Tetragonal SrTaPt from first principles

This crystal was modelled from SrHfPt (P4/nmm) by replacing Hf by Ta.

How was it computed?
Structure relaxed by r2SCAN in our DFT code. Relaxed separately: the hybrid HSE06 (our DFT code).

Computing times, on virtual CPUs of a shared AMD EPYC server
Method | k-points | One run
r2SCAN (our DFT code) | 8×8×5 | 44 s on 1 CPU
LAK (VASP) | 8×8×5 | not given
MS0 (VASP) | 8×8×5 | not given
HSE06 (our DFT code) | 7×7×4 | 64 s on 4 CPUs
HSE12s (our DFT code) | 7×7×4 | 60 s on 4 CPUs
One run is the wall time to compute the 6-atom cell from scratch, at fixed geometry with those k-points, plus any analysis of its bands, orbitals and charges, which differs between methods.

The plasma energy is the unscreened one, from the bands' slopes on the Fermi surface, which was sampled on a fine grid of its own, and not on the k-mesh. It is not the plasmon's energy, which is shifted by transitions between bands. Among metals that have been measured, Drude fits to optical data mostly come within 10% of such values for simple and noble metals. They are up to about 40% lower for transition metals and their compounds, and lower still for strongly correlated ones. The mean over directions is a root mean square, and can be far from the value in any one direction: here the values in the basal plane and along c differ by a factor of up to 2.6. Spin-orbit coupling can matter with Pt and Ta: in tests on metals with 5d elements, it lowered the plasma energy by 5% typically and 17% at most. The resistivity is only the part that phonons cause in a perfect, ordered crystal, by the Boltzmann equation with harmonic phonons and no thermal expansion. In tests, half of 74 compounds measured 1.1 to 2 times r2SCAN's value, or 1.2 to 2.1 times PBEsol's, in part from their defects. A quarter measured more, carbides often several times as much, and a few about a third less than was computed. Spin-orbit coupling is left out, and can matter with Pt or Ta: in tests with Ta, W, Re, Ir and Pt, leaving it out put the resistivity 4 to 36% low. The mean over directions is the inverse of the mean conductivity, and is near a polycrystal's value. HSE06 tends to make a metal's bands too wide and its moments too large, so a GGA is often nearer to measurement.

What does the calculation predict?
Method | Formation energy (eV/atom) | Volume per atom (Å³) | Resistivity from phonons at 300 K (mean over directions), in μΩ cm | Drude plasma energy (mean over directions), in eV
r2SCAN | −0.456 | 25.63 | 42.6 | 3.25
HSE06 | −0.447 | 25.71 | n/a | n/a

It has no band gap in r2SCAN. It has none in HSE06 or HSE12s either.

What is known of its stability?
At 0 K, r2SCAN finds no imaginary vibration in a supercell of 108 atoms.

Where are the atoms?
The crystal is tetragonal (P4/nmm). Its primitive cell in fractional coordinates:
a, b, c = 4.664, 4.664, 7.07 Å; α, β, γ = 90°, 90°, 90°
Sr 0.5 0 0.3651
Sr 0 0.5 0.6349
Ta 0 0 0
Ta 0.5 0.5 0
Pt 0.5 0 0.839
Pt 0 0.5 0.161